Relaxed structures: SrCu5

Biaxial strain was applied to SrCu5 in the (0001) plane. Positive strain is tensile. The atoms and the rest of the lattice relaxed, so that the only stress is the imposed one.

SrCu5 (P6/mmm), relaxed in r2SCAN (VASP):
{"group": "P6/mmm", "cell": {"a": 5.244, "c": 3.968}, "sites": [["Cu", "2c", "1/3", "2/3", 0], ["Cu", "3g", 0, 0.5, 0.5], ["Sr", "1a", 0, 0, 0]]}

SrCu5 (P6/mmm), relaxed in PBE (VASP):
{"group": "P6/mmm", "cell": {"a": 5.305, "c": 4.028}, "sites": [["Cu", "2c", "1/3", "2/3", 0], ["Cu", "3g", 0, 0.5, 0.5], ["Sr", "1a", 0, 0, 0]]}

SrCu5 (P6/mmm), relaxed in AM05 (SIESTA):
{"group": "P6/mmm", "cell": {"a": 5.187, "c": 3.952}, "sites": [["Cu", "2c", "1/3", "2/3", 0], ["Cu", "3g", 0, 0.5, 0.5], ["Sr", "1a", 0, 0, 0]]}

SrCu5 (P6/mmm), +1.5% biaxial strain in the (0001) plane, relaxed in r2SCAN (VASP):
{"group": "P6/mmm", "cell": {"a": 5.322, "c": 3.921}, "sites": [["Cu", "2c", "1/3", "2/3", 0], ["Cu", "3g", 0, 0.5, 0.5], ["Sr", "1a", 0, 0, 0]]}

SrCu5 (P6/mmm), +1.5% biaxial strain in the (0001) plane, relaxed in PBE (VASP):
{"group": "P6/mmm", "cell": {"a": 5.384, "c": 3.982}, "sites": [["Cu", "2c", "1/3", "2/3", 0], ["Cu", "3g", 0, 0.5, 0.5], ["Sr", "1a", 0, 0, 0]]}

SrCu5 (P6/mmm), +1.5% biaxial strain in the (0001) plane, relaxed in AM05 (SIESTA):
{"group": "P6/mmm", "cell": {"a": 5.264, "c": 3.912}, "sites": [["Cu", "2c", "1/3", "2/3", 0], ["Cu", "3g", 0, 0.5, 0.5], ["Sr", "1a", 0, 0, 0]]}

SrCu5 (P6/mmm), +3% biaxial strain in the (0001) plane, relaxed in r2SCAN (VASP):
{"group": "P6/mmm", "cell": {"a": 5.401, "c": 3.866}, "sites": [["Cu", "2c", "1/3", "2/3", 0], ["Cu", "3g", 0, 0.5, 0.5], ["Sr", "1a", 0, 0, 0]]}

SrCu5 (P6/mmm), +3% biaxial strain in the (0001) plane, relaxed in PBE (VASP):
{"group": "P6/mmm", "cell": {"a": 5.464, "c": 3.929}, "sites": [["Cu", "2c", "1/3", "2/3", 0], ["Cu", "3g", 0, 0.5, 0.5], ["Sr", "1a", 0, 0, 0]]}

SrCu5 (P6/mmm), +3% biaxial strain in the (0001) plane, relaxed in AM05 (SIESTA):
{"group": "P6/mmm", "cell": {"a": 5.342, "c": 3.863}, "sites": [["Cu", "2c", "1/3", "2/3", 0], ["Cu", "3g", 0, 0.5, 0.5], ["Sr", "1a", 0, 0, 0]]}

SrCu5 (P6/mmm), +4.5% biaxial strain in the (0001) plane, relaxed in r2SCAN (VASP):
{"group": "P6/mmm", "cell": {"a": 5.48, "c": 3.824}, "sites": [["Cu", "2c", "1/3", "2/3", 0], ["Cu", "3g", 0, 0.5, 0.5], ["Sr", "1a", 0, 0, 0]]}

SrCu5 (P6/mmm), +4.5% biaxial strain in the (0001) plane, relaxed in PBE (VASP):
{"group": "P6/mmm", "cell": {"a": 5.543, "c": 3.888}, "sites": [["Cu", "2c", "1/3", "2/3", 0], ["Cu", "3g", 0, 0.5, 0.5], ["Sr", "1a", 0, 0, 0]]}

SrCu5 (P6/mmm), +4.5% biaxial strain in the (0001) plane, relaxed in AM05 (SIESTA):
{"group": "P6/mmm", "cell": {"a": 5.42, "c": 3.82}, "sites": [["Cu", "2c", "1/3", "2/3", 0], ["Cu", "3g", 0, 0.5, 0.5], ["Sr", "1a", 0, 0, 0]]}

SrCu5 (P6/mmm), +4.5% biaxial strain in the (0001) plane, other dimensions held, relaxed in r2SCAN (VASP):
{"group": "P6/mmm", "cell": {"a": 5.48, "c": 3.967}, "sites": [["Cu", "2c", "1/3", "2/3", 0], ["Cu", "3g", 0, 0.5, 0.5], ["Sr", "1a", 0, 0, 0]]}

SrCu5 (P6/mmm), +4.5% biaxial strain in the (0001) plane, other dimensions held, relaxed in PBE (VASP):
{"group": "P6/mmm", "cell": {"a": 5.543, "c": 4.028}, "sites": [["Cu", "2c", "1/3", "2/3", 0], ["Cu", "3g", 0, 0.5, 0.5], ["Sr", "1a", 0, 0, 0]]}

SrCu5 (P6/mmm), +4.5% biaxial strain in the (0001) plane, other dimensions held, relaxed in AM05 (SIESTA):
{"group": "P6/mmm", "cell": {"a": 5.42, "c": 3.953}, "sites": [["Cu", "2c", "1/3", "2/3", 0], ["Cu", "3g", 0, 0.5, 0.5], ["Sr", "1a", 0, 0, 0]]}
